Relaxed structures: CoAuSn4

Films of CoAuSn4 were cut with (10-10) or (11-20) faces. Each has the bulk's composition, and bare surfaces. Indices refer to the conventional cell of the ordered crystal (R-3m). On the cubic axes of the simpler crystal in which Co and Au aren't told apart, (10-10) is of the type {211} and (11-20) is of the type {110}. The in-plane lattice was held at the bulk's, and all atoms relaxed.

CoAuSn4 (R-3m), relaxed in PBEsol:
{"group": "R-3m", "cell": {"a": 4.466, "c": 22.695}, "sites": [["Au", "3a", 0, 0, 0], ["Co", "3b", 0, 0, 0.5], ["Sn", "6c", 0, 0, 0.1313], ["Sn", "6c", 0, 0, 0.3845]]}

The (10-10) surface of CoAuSn4 (R-3m), 7.7 Å film, relaxed in r2SCAN:
36
Lattice="22.8392 0 0 0 4.4864 0 0 0 19.4457" pbc="T T F"
Sn 10.367 2.243 6.28
Sn 4.002 2.243 6.523
Au 7.421 2.243 6.596
Sn 16.554 2.243 6.639
Sn 21.609 2.243 6.885
Co 19.089 2.243 7.138
Sn 12.283 0 7.317
Sn 6.056 0 7.381
Sn 0.917 0 7.681
Co 3.495 0 7.906
Au 15.231 0 7.858
Sn 18.36 0 7.921
Co 11.416 2.243 8.796
Sn 8.827 2.243 8.892
Sn 13.976 2.243 8.967
Sn 2.841 2.243 9.246
Au 0.035 2.243 9.495
Sn 19.747 2.243 9.53
Sn 10.705 0 9.915
Au 7.578 0 9.951
Sn 4.772 0 10.2
Sn 16.476 0 10.478
Sn 21.625 0 10.553
Co 19.037 0 10.65
Co 4.119 2.243 11.539
Sn 12.092 2.243 11.525
Au 15.222 2.243 11.588
Sn 6.696 2.243 11.765
Sn 1.557 2.243 12.065
Sn 18.169 2.243 12.129
Co 11.363 0 12.308
Sn 8.843 0 12.561
Sn 13.898 0 12.807
Au 0.192 0 12.85
Sn 3.611 0 12.923
Sn 20.085 0 13.166

The (10-10) surface of CoAuSn4 (R-3m), 7.7 Å film, relaxed in PBEsol:
36
Lattice="22.6954 0 0 0 4.4659 0 0 0 19.4457" pbc="T T F"
Sn 10.202 2.233 6.333
Sn 4.175 2.233 6.508
Au 7.341 2.233 6.546
Sn 21.476 2.233 6.841
Sn 16.424 2.233 6.907
Co 18.985 2.233 7.156
Sn 12.155 0 7.334
Sn 6.123 0 7.494
Sn 1 0 7.628
Co 3.58 0 7.89
Au 14.991 0 7.935
Sn 18.451 0 7.902
Co 11.219 2.233 8.783
Sn 8.635 2.233 8.941
Sn 13.765 2.233 9.098
Sn 2.882 2.233 9.168
Au 0.089 2.233 9.383
Sn 19.712 2.233 9.55
Sn 10.549 0 9.895
Au 7.477 0 10.063
Sn 4.683 0 10.277
Sn 16.496 0 10.347
Sn 21.626 0 10.505
Co 19.042 0 10.663
Sn 11.81 2.233 11.544
Au 15.27 2.233 11.511
Co 3.986 2.233 11.556
Sn 6.565 2.233 11.818
Sn 1.442 2.233 11.952
Sn 18.105 2.233 12.111
Co 11.276 0 12.29
Sn 13.836 0 12.539
Sn 8.784 0 12.604
Au 0.224 0 12.9
Sn 3.39 0 12.937
Sn 20.058 0 13.113

The (11-20) surface of CoAuSn4 (R-3m), 13.4 Å film, relaxed in r2SCAN:
36
Lattice="8.0416 0.0042 0 -2.5068 7.3552 0 0 0 24.1644" pbc="T T F"
Sn 6.518 0.768 6.354
Sn 3.941 2.668 6.415
Sn 1.594 4.692 6.415
Sn -0.983 6.592 6.354
Au -1.253 3.678 6.534
Co 4.021 0.002 6.782
Sn 0.324 2.831 8.635
Sn 5.211 4.528 8.635
Au 0 0 8.731
Sn 2.838 0.994 8.759
Sn 2.697 6.366 8.759
Co 2.767 3.68 8.859
Au -1.253 3.678 10.856
Co 4.021 0.002 10.974
Sn 6.525 0.847 10.978
Sn 3.976 2.722 10.987
Sn 1.559 4.637 10.987
Sn -0.991 6.512 10.978
Sn 2.812 0.959 13.177
Sn 0.263 2.835 13.187
Co 2.767 3.68 13.191
Sn 5.272 4.525 13.187
Sn 2.722 6.4 13.177
Au 0 0 13.309
Co 4.021 0.002 15.305
Sn 3.951 2.688 15.406
Au -1.253 3.678 15.433
Sn 1.584 4.671 15.406
Sn 6.464 0.85 15.529
Sn -0.929 6.509 15.529
Co 2.767 3.68 17.382
Au 0 0 17.63
Sn 2.847 1.014 17.75
Sn 2.687 6.345 17.75
Sn 0.27 2.914 17.81
Sn 5.265 4.445 17.81

The (11-20) surface of CoAuSn4 (R-3m), 13.4 Å film, relaxed in PBEsol:
36
Lattice="7.9925 -0.0001 0 -2.4953 7.3217 0 0 0 24.1644" pbc="T T F"
Sn 6.475 0.764 6.387
Sn 3.913 2.645 6.436
Sn 1.584 4.677 6.436
Sn -0.978 6.558 6.387
Au -1.248 3.661 6.534
Co 3.996 0 6.803
Sn 0.308 2.82 8.647
Sn 5.189 4.502 8.647
Au 0 0 8.74
Sn 2.819 0.989 8.78
Sn 2.678 6.333 8.78
Co 2.749 3.661 8.864
Au -1.248 3.661 10.866
Co 3.996 0 10.98
Sn 6.493 0.842 10.981
Sn 3.948 2.709 10.991
Sn 1.549 4.613 10.991
Sn -0.996 6.479 10.981
Sn 2.797 0.952 13.173
Sn 0.252 2.819 13.183
Co 2.749 3.661 13.185
Sn 5.245 4.503 13.183
Sn 2.7 6.37 13.173
Au 0 0 13.299
Co 3.996 0 15.301
Sn 3.926 2.672 15.384
Au -1.248 3.661 15.425
Sn 1.571 4.65 15.384
Sn 6.437 0.841 15.517
Sn -0.94 6.481 15.517
Co 2.749 3.661 17.362
Au 0 0 17.631
Sn 2.832 1.016 17.728
Sn 2.666 6.306 17.728
Sn 0.27 2.897 17.778
Sn 5.228 4.425 17.778
